Relaxed structures: Hf2Ti5N7

The amount of O in Hf2Ti5N7 was varied, by putting it in place of one N atom (site 1 of 4) in cells of 56 and 14 atoms. In each cell the atoms and the lattice relaxed.

Hf2Ti5N7 (R-3m), relaxed in MS-B86bl (VASP):
{"group": "R-3m", "cell": {"a": 3.067, "c": 52.466}, "sites": [["Hf", "6c", 0, 0, 0.1409], ["N", "3b", 0, 0, 0.5], ["N", "6c", 0, 0, 0.0692], ["N", "6c", 0, 0, 0.2177], ["N", "6c", 0, 0, 0.3564], ["Ti", "3a", 0, 0, 0], ["Ti", "6c", 0, 0, 0.2871], ["Ti", "6c", 0, 0, 0.4256]]}

Hf2Ti5N7 (R-3m), relaxed in r2SCAN+SOC (our DFT code):
{"group": "R-3m", "cell": {"a": 3.06, "c": 52.317}, "sites": [["Hf", "6c", 0, 0, 0.1407], ["N", "3b", 0, 0, 0.5], ["N", "6c", 0, 0, 0.069], ["N", "6c", 0, 0, 0.218], ["N", "6c", 0, 0, 0.3563], ["Ti", "3a", 0, 0, 0], ["Ti", "6c", 0, 0, 0.2872], ["Ti", "6c", 0, 0, 0.4252]]}

Hf2Ti5N7 (R-3m), relaxed in HISS (our DFT code):
{"group": "R-3m", "cell": {"a": 3.032, "c": 52.081}, "sites": [["Hf", "6c", 0, 0, 0.1406], ["N", "3b", 0, 0, 0.5], ["N", "6c", 0, 0, 0.0688], ["N", "6c", 0, 0, 0.2185], ["N", "6c", 0, 0, 0.3563], ["Ti", "3a", 0, 0, 0], ["Ti", "6c", 0, 0, 0.2873], ["Ti", "6c", 0, 0, 0.425]]}

O substituting for N (site 1 of 4) in Hf2Ti5N7 (R-3m), 3.57% O, relaxed in r2SCAN (our DFT code):
{"group": "R-3m", "cell": {"a": 6.114, "c": 52.449}, "sites": [["Hf", "6c", 0, 0, 0.1408], ["Hf", "18h", 0.0084, 0.5042, 0.86], ["N", "6c", 0, 0, 0.0689], ["N", "6c", 0, 0, 0.2187], ["N", "6c", 0, 0, 0.3563], ["N", "9d", 0, 0.5, 0.5], ["N", "18h", 0.0003, 0.5001, 0.3563], ["N", "18h", 0.0003, 0.5002, 0.0689], ["N", "18h", 0.0014, 0.5007, 0.2181], ["O", "3b", 0, 0, 0.5], ["Ti", "3a", 0, 0, 0], ["Ti", "6c", 0, 0, 0.2872], ["Ti", "6c", 0, 0, 0.4249], ["Ti", "9e", 0, 0.5, 0], ["Ti", "18h", 0.0001, 0.5001, 0.4253], ["Ti", "18h", 0.0005, 0.5003, 0.7126]]}

O substituting for N (site 1 of 4) in Hf2Ti5N7 (R-3m), 3.57% O, relaxed in PBEsol (our DFT code):
{"group": "R-3m", "cell": {"a": 6.073, "c": 52.131}, "sites": [["Hf", "6c", 0, 0, 0.3593], ["Hf", "18h", 0.0066, 0.5033, 0.36], ["N", "6c", 0, 0, 0.1437], ["N", "6c", 0, 0, 0.2812], ["N", "6c", 0, 0, 0.4312], ["N", "9e", 0, 0.5, 0], ["N", "18h", 0.0002, 0.5001, 0.5688], ["N", "18h", 0.0002, 0.5001, 0.8563], ["N", "18h", 0.0006, 0.5003, 0.7185], ["O", "3a", 0, 0, 0], ["Ti", "3b", 0, 0, 0.5], ["Ti", "6c", 0, 0, 0.0751], ["Ti", "6c", 0, 0, 0.2127], ["Ti", "9d", 0, 0.5, 0.5], ["Ti", "18h", 0.0004, 0.5002, 0.0748], ["Ti", "18h", 0.0005, 0.5002, 0.2125]]}

O substituting for N (site 1 of 4) in Hf2Ti5N7 (R-3m), 3.57% O, relaxed in r2SCAN+SOC (our DFT code):
{"group": "R-3m", "cell": {"a": 6.113, "c": 52.443}, "sites": [["Hf", "6c", 0, 0, 0.1408], ["Hf", "18h", 0.0085, 0.5042, 0.86], ["N", "6c", 0, 0, 0.069], ["N", "6c", 0, 0, 0.2187], ["N", "6c", 0, 0, 0.3564], ["N", "9d", 0, 0.5, 0.5], ["N", "18h", 0.0003, 0.5001, 0.3563], ["N", "18h", 0.0003, 0.5002, 0.0689], ["N", "18h", 0.0014, 0.5007, 0.218], ["O", "3b", 0, 0, 0.5], ["Ti", "3a", 0, 0, 0], ["Ti", "6c", 0, 0, 0.2871], ["Ti", "6c", 0, 0, 0.4249], ["Ti", "9e", 0, 0.5, 0], ["Ti", "18h", 0.0001, 0.5001, 0.4254], ["Ti", "18h", 0.0005, 0.5003, 0.7126]]}

O substituting for N (site 1 of 4) in Hf2Ti5N7 (R-3m), 14.3% O, relaxed in r2SCAN (our DFT code) (doubtful):
14
Lattice="1.5154 2.6248 0 -1.5154 2.6248 0 0 -1.7499 17.7892" pbc="T T T"
Ti 0 0 0
N 0 1.75 1.213
Ti 0 3.5 2.417
N 0 0 3.637
Ti 0 1.75 4.875
N 0 3.5 6.05
Hf 0 0 7.375
O 0 1.75 8.895
Hf 0 3.5 10.415
N 0 0 11.739
Ti 0 1.75 12.914
N 0 3.5 14.152
Ti 0 0 15.372
N 0 1.75 16.576

O substituting for N (site 1 of 4) in Hf2Ti5N7 (R-3m), 14.3% O, relaxed in PBEsol (our DFT code):
14
Lattice="1.5073 2.6108 0 -1.5073 2.6108 0 0 -1.7405 17.6383" pbc="T T T"
Ti 0 0 0
N 0 1.741 1.203
Ti 0 3.481 2.398
N 0 0 3.608
Ti 0 1.741 4.83
N 0 3.481 6.003
Hf 0 0 7.32
O 0 1.741 8.819
Hf 0 3.481 10.318
N 0 0 11.635
Ti 0 1.741 12.809
N 0 3.481 14.031
Ti 0 0 15.241
N 0 1.741 16.436

O substituting for N (site 1 of 4) in Hf2Ti5N7 (R-3m), 14.3% O, relaxed in MS-B86bl (VASP):
14
Lattice="1.5202 2.633 0 -1.5202 2.633 0 0 -1.7554 17.8021" pbc="T T T"
Ti 0 0 0
N 0 1.755 1.222
Ti 0 3.511 2.436
N 0 0 3.661
Ti 0 1.755 4.907
N 0 3.511 6.09
Hf 0 0 7.396
O 0 1.755 8.901
Hf 0 3.511 10.407
N 0 0 11.712
Ti 0 1.755 12.895
N 0 3.511 14.141
Ti 0 0 15.366
N 0 1.755 16.58

O substituting for N (site 1 of 4) in Hf2Ti5N7 (R-3m), 14.3% O, relaxed in r2SCAN+SOC (our DFT code):
14
Lattice="1.5155 2.625 0 -1.5155 2.625 0 0 -1.75 17.7823" pbc="T T T"
Ti 0 0 0
N 0 1.75 1.213
Ti 0 3.5 2.417
N 0 0 3.637
Ti 0 1.75 4.875
N 0 3.5 6.051
Hf 0 0 7.372
O 0 1.75 8.891
Hf 0 3.5 10.41
N 0 0 11.731
Ti 0 1.75 12.908
N 0 3.5 14.145
Ti 0 0 15.365
N 0 1.75 16.569

O substituting for N (site 1 of 4) in Hf2Ti5N7 (R-3m), 14.3% O, relaxed in HSE06 (our DFT code):
14
Lattice="1.5055 2.6076 0 -1.5055 2.6076 0 0 -1.7384 17.7808" pbc="T T T"
Ti 0 0 0
N 0 1.738 1.206
Ti 0 3.477 2.404
N 0 0 3.622
Ti 0 1.738 4.859
N 0 3.477 6.008
Hf 0 0 7.357
O 0 1.738 8.89
Hf 0 3.477 10.424
N 0 0 11.773
Ti 0 1.738 12.922
N 0 3.477 14.159
Ti 0 0 15.377
N 0 1.738 16.575

O substituting for N (site 1 of 4) in Hf2Ti5N7 (R-3m), 14.3% O, relaxed in HISS (our DFT code):
14
Lattice="1.5002 2.5984 0 -1.5002 2.5984 0 0 -1.7323 17.7372" pbc="T T T"
Ti 0 0 0
N 0 1.732 1.203
Ti 0 3.465 2.393
N 0 0 3.61
Ti 0 1.732 4.848
N 0 3.465 5.984
Hf 0 0 7.337
O 0 1.732 8.869
Hf 0 3.465 10.4
N 0 0 11.754
Ti 0 1.732 12.889
N 0 3.465 14.127
Ti 0 0 15.344
N 0 1.732 16.534
